Relaxed structures from a DFT study of β-Ga2O3 (C2/m) with H on 1.11% of the O sites (6.3×10²⁰ cm⁻³); periodic array of neutral dopants, site beside 3 Ga (1 of them tetrahedral), at the undoped r2SCAN lattice

They can include metastable forms, forms that only their symmetry keeps from distorting, and reference structures, such as a clean host or a free molecule. Many lattices were held, and may come from another functional.

A doped cell (60 Ga, 1 H and 89 O atoms), relaxed in r2SCAN on the undoped crystal's lattice:
150
Lattice="7.5168 7.5993 -5.6385 7.5168 -7.5993 -5.6385 -10.8679 0 -5.6456" pbc="T T T"
Ga 4.877 -0.002 -15.258
O 1.588 -0.008 -14.75
O 5.353 -0.003 -13.487
Ga 2.063 -3.036 -12.962
Ga 2.063 -0.003 -12.962
Ga 2.078 3.041 -12.933
O 3.07 -1.52 -12.683
O 9.229 -0.012 -12.695
O 3.071 1.512 -12.673
Ga -1.142 -3.039 -12.322
Ga 4.977 -1.52 -12.331
Ga -1.142 -0.001 -12.322
Ga 4.98 1.515 -12.33
Ga -1.142 3.045 -12.314
Ga 11.054 0.129 -12.186
O 12.955 -0.033 -11.682
O 0.745 -3.041 -11.637
O 6.877 -1.52 -11.633
O 0.745 0.001 -11.637
O 6.877 1.514 -11.633
O 0.749 3.045 -11.623
O 10.912 -1.52 -11.025
O -1.313 -4.563 -10.926
O 4.814 -3.037 -10.934
O -1.314 -1.52 -10.937
O 4.814 -0.003 -10.934
O -1.313 1.523 -10.926
O 10.929 1.556 -10.879
O 4.809 3.035 -10.925
O -1.312 4.561 -10.93
Ga 12.85 -1.52 -10.259
Ga 0.575 -4.56 -10.233
Ga 6.697 -3.042 -10.234
Ga 0.575 -1.52 -10.236
Ga 6.697 0.002 -10.234
Ga 0.575 1.52 -10.233
Ga 12.838 1.546 -10.203
Ga 6.688 3.045 -10.234
Ga 0.578 4.562 -10.236
O -3.648 -6.085 -9.914
O 2.485 -4.564 -9.895
O -3.644 -3.041 -9.907
O 8.623 -3.045 -9.93
O 2.483 -1.52 -9.91
O -3.644 0.001 -9.907
O 8.623 0.005 -9.93
O 2.485 1.524 -9.895
O -3.648 3.045 -9.914
O 8.592 3.057 -9.889
O 2.491 4.57 -9.888
O -3.644 6.079 -9.923
Ga 3.483 -6.082 -9.608
Ga -2.645 -4.561 -9.618
Ga 3.481 -3.039 -9.625
Ga -2.643 -1.52 -9.621
Ga 9.604 -1.52 -9.62
Ga 3.481 -0.001 -9.625
Ga -2.645 1.521 -9.618
Ga 9.576 1.54 -9.575
Ga 3.483 3.043 -9.608
Ga -2.64 4.562 -9.619
Ga 3.501 6.079 -9.613
O 0.213 -6.085 -9.078
O 6.338 -4.562 -9.074
O -5.919 -4.547 -9.068
O 0.211 -3.041 -9.078
O -5.923 -1.52 -9.074
O 6.352 -1.52 -9.08
O 0.211 0.001 -9.078
O -5.919 1.508 -9.068
O 6.338 1.522 -9.074
O 0.213 3.045 -9.078
O -5.929 4.567 -9.111
O 6.3 4.572 -9.073
O 0.208 6.079 -9.079
H 3.976 6.079 -8.064
O 3.969 -3.032 -7.851
O 10.097 -1.52 -7.854
O 3.969 -0.008 -7.851
O 3.942 -6.086 -7.821
O -2.169 -4.565 -7.844
O 10.094 -4.565 -7.825
O -2.165 -1.52 -7.848
O -2.169 1.525 -7.844
O 10.094 1.525 -7.825
O 3.942 3.046 -7.821
O -2.164 4.562 -7.848
O 10.088 4.559 -7.837
Ga 0.683 -6.077 -7.309
Ga 6.811 -4.559 -7.298
Ga 0.684 -3.039 -7.305
Ga -5.439 -1.52 -7.302
Ga 6.816 -1.52 -7.302
Ga 0.684 -0.001 -7.305
Ga -5.439 1.518 -7.295
Ga 6.811 1.519 -7.298
Ga 0.683 3.037 -7.309
Ga 6.824 4.557 -7.314
Ga 0.671 6.079 -7.309
O 1.712 4.571 -7.057
O 7.811 -6.08 -7.011
O 1.688 -4.56 -7.01
O -4.439 -3.039 -7.014
O 7.819 -3.041 -7.024
O 1.687 -1.52 -7.016
O -4.439 -0.001 -7.014
O 7.819 0.001 -7.024
O 1.688 1.521 -7.01
O -4.446 3.048 -7.034
O 7.811 3.04 -7.011
O 7.812 6.079 -7.013
Ga 3.595 -4.522 -6.688
Ga -2.533 -3.041 -6.695
Ga -8.657 -1.52 -6.689
Ga 3.597 -1.52 -6.687
Ga -2.533 0.001 -6.695
Ga -8.659 1.515 -6.676
Ga 3.595 1.482 -6.688
Ga -2.536 3.045 -6.691
Ga 3.538 4.431 -6.548
O 5.477 -4.568 -5.985
O -0.648 -3.041 -5.991
O -6.769 -1.52 -5.989
O 5.485 -1.52 -5.988
O -0.648 0.001 -5.991
O -6.768 1.515 -5.984
O 5.477 1.529 -5.985
O -0.64 3.046 -5.994
O 5.438 4.593 -6.043
O 3.425 -3.035 -5.287
O -2.706 -1.52 -5.297
O -8.829 -0.002 -5.291
O 3.425 -0.004 -5.287
O -2.708 1.525 -5.287
O 3.412 3.004 -5.24
Ga 5.316 -3.032 -4.583
Ga -0.817 -1.52 -4.608
Ga -6.939 -0.002 -4.597
Ga 5.316 -0.008 -4.583
Ga -0.829 1.515 -4.596
Ga 5.321 3.013 -4.565
O 1.085 -1.52 -4.255
O 1.075 1.503 -4.251
O -5.026 -0.01 -4.25
Ga 2.095 -3.033 -3.971
Ga 2.095 -0.006 -3.971
Ga 2.059 3.02 -3.937
O -1.217 -0.012 -3.435
O 2.571 0.001 -2.198
Ga -0.693 0.003 -1.676

A doped cell (60 Ga, 1 H and 89 O atoms), relaxed in r2SCAN on the undoped crystal's lattice:
150
Lattice="7.5168 7.5993 -5.6385 7.5168 -7.5993 -5.6385 -10.8679 0 -5.6456" pbc="T T T"
Ga 4.867 -0.006 -15.263
O 1.605 0.002 -14.717
O 5.343 -0.01 -13.494
Ga 2.074 -3.041 -12.94
Ga 2.074 0.001 -12.94
Ga 2.074 3.036 -12.94
O 3.078 -1.52 -12.681
O 9.196 -0.001 -12.665
O 3.076 1.52 -12.658
Ga -1.149 -3.043 -12.333
Ga 4.983 -1.52 -12.32
Ga -1.149 0.003 -12.333
Ga 11.091 -0.001 -12.319
Ga 4.985 1.514 -12.33
Ga -1.167 3.047 -12.322
O 0.737 -3.047 -11.636
O 6.868 -1.52 -11.628
O 0.737 0.008 -11.636
O 12.988 -0.01 -11.622
O 6.871 1.514 -11.632
O 0.731 3.064 -11.639
O -1.315 4.606 -10.95
O -1.324 -4.576 -10.935
O 4.811 -3.041 -10.93
O -1.316 -1.52 -10.937
O 10.933 -1.52 -10.923
O 4.811 0.001 -10.93
O -1.324 1.536 -10.935
O 10.942 1.516 -10.924
O 4.824 3.037 -10.928
Ga 0.568 -4.56 -10.239
Ga 6.697 -3.039 -10.226
Ga 0.568 -1.52 -10.239
Ga 12.812 -1.52 -10.216
Ga 6.697 -0.001 -10.226
Ga 0.568 1.52 -10.239
Ga 12.826 1.529 -10.219
Ga 6.706 3.029 -10.245
Ga 0.605 4.547 -10.211
O -3.631 6.079 -10.03
O -3.646 -6.082 -9.907
O 2.478 -4.564 -9.903
O -3.648 -3.04 -9.896
O 8.606 -3.042 -9.901
O 2.477 -1.52 -9.909
O -3.648 0 -9.896
O 8.606 0.002 -9.901
O 2.478 1.524 -9.903
O -3.646 3.042 -9.907
O 8.608 3.041 -9.898
O 2.503 4.555 -9.892
Ga 3.498 -6.072 -9.613
Ga -2.647 -4.56 -9.613
Ga 3.478 -3.041 -9.618
Ga -2.641 -1.52 -9.621
Ga 9.6 -1.52 -9.612
Ga 3.478 0.001 -9.618
Ga -2.647 1.521 -9.613
Ga 9.608 1.52 -9.616
Ga 3.498 3.032 -9.613
Ga -2.65 4.565 -9.624
Ga 3.499 6.079 -9.612
O 0.198 -6.08 -9.08
O -5.937 -4.552 -9.071
O 6.34 -4.566 -9.071
O 0.205 -3.041 -9.083
O -5.929 -1.52 -9.064
O 6.336 -1.52 -9.07
O 0.205 0.001 -9.083
O -5.937 1.512 -9.071
O 6.34 1.526 -9.071
O 0.198 3.04 -9.08
O -5.912 4.558 -9.079
O 6.336 4.572 -9.094
O 0.221 6.079 -9.086
O -2.174 4.569 -7.855
O 3.977 -6.085 -7.838
O -2.152 -4.569 -7.847
O 10.068 -4.578 -7.838
O 3.959 -3.042 -7.844
O -2.166 -1.52 -7.847
O 10.086 -1.52 -7.842
O 3.959 0.003 -7.844
O -2.152 1.529 -7.847
O 10.068 1.538 -7.838
O 3.977 3.045 -7.838
O 9.991 4.601 -7.829
O 3.976 6.079 -7.836
Ga 0.682 -6.077 -7.305
Ga 6.811 -4.57 -7.297
Ga 0.695 -3.041 -7.315
Ga -5.354 -1.52 -7.322
Ga 6.816 -1.52 -7.297
Ga 0.695 0.002 -7.315
Ga -5.443 1.523 -7.301
Ga 6.811 1.531 -7.297
Ga 0.682 3.037 -7.305
Ga 6.73 4.561 -7.326
Ga 0.675 6.079 -7.303
H 7.52 6.079 -7.097
O 7.784 -6.127 -7.011
O 1.69 -4.563 -7.02
O -4.416 -3.061 -7.019
O 7.81 -3.049 -7.012
O 1.687 -1.52 -7.005
O -4.416 0.021 -7.019
O 7.81 0.009 -7.012
O 1.69 1.523 -7.02
O -4.441 3.04 -7.019
O 7.784 3.087 -7.011
O 1.679 4.56 -7.027
Ga 3.599 -4.562 -6.687
Ga -2.516 -3.048 -6.695
Ga 3.601 -1.52 -6.693
Ga -2.516 0.009 -6.695
Ga -8.684 1.513 -6.684
Ga 3.599 1.522 -6.687
Ga -2.531 3.045 -6.692
Ga 3.575 4.56 -6.681
Ga -8.451 -1.52 -6.647
O 5.483 -4.563 -5.981
O -0.634 -3.042 -5.998
O -6.673 -1.52 -5.983
O 5.483 -1.52 -5.983
O -0.634 0.002 -5.998
O -6.786 1.496 -6
O 5.483 1.523 -5.981
O -0.645 3.046 -5.993
O 5.471 4.569 -5.984
O 3.424 -3.036 -5.285
O -2.701 -1.52 -5.299
O -8.832 -0.046 -5.312
O 3.424 -0.003 -5.285
O -2.693 1.522 -5.29
O 3.425 3.044 -5.286
Ga 5.313 -3.037 -4.588
Ga -0.818 -1.52 -4.638
Ga -6.911 0.012 -4.573
Ga 5.313 -0.003 -4.588
Ga -0.811 1.531 -4.607
Ga 5.309 3.03 -4.58
O -5.014 0.004 -4.254
O 1.091 1.518 -4.26
O 1.067 -1.52 -4.223
Ga 2.084 -3.036 -3.995
Ga 2.084 -0.004 -3.995
Ga 2.091 3.04 -3.977
O -1.181 -0.012 -3.456
O 2.474 -0.041 -2.191
Ga -0.787 -0.002 -1.688
